Relaxed structures: Ge3Si3N8

Biaxial strain was applied to Ge3Si3N8 in the (11-20) plane. Positive strain is tensile. The atoms and the rest of the lattice relaxed, so that the only stress is the imposed one.

Ge3Si3N8 (P3), +1% biaxial strain in the (11-20) plane, relaxed in PBEsol (GPAW):
28
Lattice="0.0043 -7.0138 3.9796 0.0043 7.014 3.9798 -5.8807 0 -0.0064" pbc="T T T"
N -5.779 0.001 0.001
N -2.92 0.003 0.004
N -1.327 2.16 1.241
N -4.393 -2.256 1.317
Si -5.785 -1.177 1.315
Ge -2.912 1.194 1.387
Si -4.129 -3.412 2.621
Ge -1.126 3.463 2.555
N -2.81 4.264 2.707
N -5.626 -4.316 2.853
N -5.617 -0.364 2.855
N -2.799 0.251 2.979
Si -4.113 -0.63 3.737
Ge -1.107 0.543 3.729
N -3.811 -2.342 3.97
N -0.757 2.341 3.973
Si -5.78 -5.273 4.315
Ge -2.901 5.214 4.3
N -4.385 -4.711 5.237
N -1.315 4.831 5.199
N -4.379 -0.056 5.375
N -1.313 0.025 5.498
Si -4.126 -2.995 5.562
Ge -1.123 3.032 5.642
N -5.63 -2.333 6.21
Ge -2.903 0.632 6.249
N -2.813 2.493 6.243
Si -5.781 -0.582 6.296

Ge3Si3N8 (P3), +2% biaxial strain in the (11-20) plane, relaxed in PBEsol (GPAW):
28
Lattice="0.0083 -7.0831 3.9508 0.0082 7.0836 3.9518 -5.9389 0 -0.0122" pbc="T T T"
N -5.83 0.002 0.002
N -2.945 0.004 0.007
N -1.336 2.173 1.229
N -4.433 -2.272 1.297
Si -5.836 -1.195 1.301
Ge -2.938 1.214 1.378
Ge -1.146 3.504 2.527
Si -4.177 -3.451 2.589
N -2.838 4.307 2.685
N -5.681 -4.356 2.824
N -5.665 -0.369 2.835
N -2.819 0.248 2.961
Si -4.146 -0.646 3.703
Ge -1.111 0.557 3.694
N -3.857 -2.369 3.932
N -0.782 2.366 3.939
Si -5.826 -5.331 4.282
Ge -2.915 5.279 4.274
N -4.418 -4.756 5.196
N -1.313 4.877 5.157
N -4.407 -0.069 5.341
Si -4.17 -3.028 5.525
N -1.31 0.036 5.463
Ge -1.14 3.068 5.608
N -5.69 -2.356 6.154
Si -5.829 -0.592 6.242
Ge -2.921 0.642 6.196
N -2.845 2.517 6.191

Ge3Si3N8 (P3), +3% biaxial strain in the (11-20) plane, relaxed in PBEsol (GPAW):
28
Lattice="0.012 -7.1527 3.9234 0.0119 7.1529 3.9242 -5.9971 0 -0.0179" pbc="T T T"
N -5.882 0.003 0.003
N -2.97 0.006 0.011
N -1.347 2.187 1.215
N -4.474 -2.288 1.277
Si -5.887 -1.213 1.288
Ge -2.964 1.233 1.369
Ge -1.165 3.546 2.499
Si -4.224 -3.49 2.559
N -2.866 4.35 2.662
N -5.736 -4.397 2.796
N -5.713 -0.375 2.818
N -2.84 0.247 2.945
Si -4.18 -0.662 3.67
Ge -1.114 0.571 3.661
N -3.904 -2.395 3.895
N -0.807 2.392 3.905
Ge -2.931 5.342 4.247
Si -5.874 -5.389 4.25
N -1.313 4.923 5.118
N -4.451 -4.802 5.156
N -4.434 -0.086 5.309
N -1.307 0.047 5.43
Si -4.214 -3.062 5.488
Ge -1.158 3.104 5.574
N -5.748 -2.379 6.101
Ge -2.938 0.652 6.145
N -2.877 2.54 6.14
Si -5.877 -0.602 6.191

Ge3Si3N8 (P3), +3% biaxial strain in the (11-20) plane, other dimensions held, relaxed in PBEsol (GPAW):
28
Lattice="0 -7.1528 4.0094 0 7.1528 4.0094 -5.9971 0 0" pbc="T T T"
N -5.878 0.002 0.011
N -2.962 0.003 0.01
N -4.462 -2.272 1.344
Si -5.89 -1.199 1.335
N -1.334 2.177 1.266
Ge -2.96 1.216 1.401
Si -4.227 -3.478 2.641
Ge -1.168 3.531 2.569
N -2.878 4.347 2.727
N -5.75 -4.391 2.877
N -5.739 -0.374 2.895
N -2.866 0.25 3.011
Si -4.205 -0.651 3.771
Ge -1.143 0.559 3.759
N -3.932 -2.39 4.001
N -0.84 2.387 4.001
Ge -2.949 5.328 4.334
Si -5.888 -5.38 4.35
N -1.322 4.921 5.209
N -4.455 -4.801 5.254
N -4.447 -0.091 5.437
Si -4.227 -3.058 5.608
N -1.32 0.055 5.553
Ge -1.171 3.1 5.685
N -5.761 -2.386 6.254
Si -5.89 -0.602 6.349
Ge -2.953 0.649 6.301
N -2.89 2.546 6.29
